Relaxed structures: BaFe2Al9

Biaxial strain was applied to BaFe2Al9 in the (0001) plane. Positive strain is tensile. Indices refer to the conventional cell of the ordered crystal (P6/mmm). The atoms and the rest of the lattice relaxed, so that the only stress is the imposed one.

BaFe2Al9 (P6/mmm), -0.5% biaxial strain in the (0001) plane, relaxed in PBE (VASP):
{"group": "P6/mmm", "cell": {"a": 7.964, "c": 3.955}, "sites": [["Al", "3f", 0, 0.5, 0], ["Al", "6m", 0.2163, 0.4325, 0.5], ["Ba", "1a", 0, 0, 0], ["Fe", "2c", "1/3", "2/3", 0]]}

BaFe2Al9 (P6/mmm), -1% biaxial strain in the (0001) plane, relaxed in PBE (VASP):
{"group": "P6/mmm", "cell": {"a": 7.924, "c": 3.971}, "sites": [["Al", "3f", 0, 0.5, 0], ["Al", "6m", 0.2161, 0.4323, 0.5], ["Ba", "1a", 0, 0, 0], ["Fe", "2c", "1/3", "2/3", 0]]}

BaFe2Al9 (P6/mmm), -1.5% biaxial strain in the (0001) plane, relaxed in PBE (VASP):
{"group": "P6/mmm", "cell": {"a": 7.884, "c": 3.985}, "sites": [["Al", "3f", 0, 0.5, 0], ["Al", "6m", 0.216, 0.432, 0.5], ["Ba", "1a", 0, 0, 0], ["Fe", "2c", "1/3", "2/3", 0]]}

BaFe2Al9 (P6/mmm), -1.5% biaxial strain in the (0001) plane, other dimensions held, relaxed in PBE (VASP):
{"group": "P6/mmm", "cell": {"a": 7.884, "c": 3.938}, "sites": [["Al", "3f", 0, 0.5, 0], ["Al", "6m", 0.2154, 0.4309, 0.5], ["Ba", "1a", 0, 0, 0], ["Fe", "2c", "1/3", "2/3", 0]]}
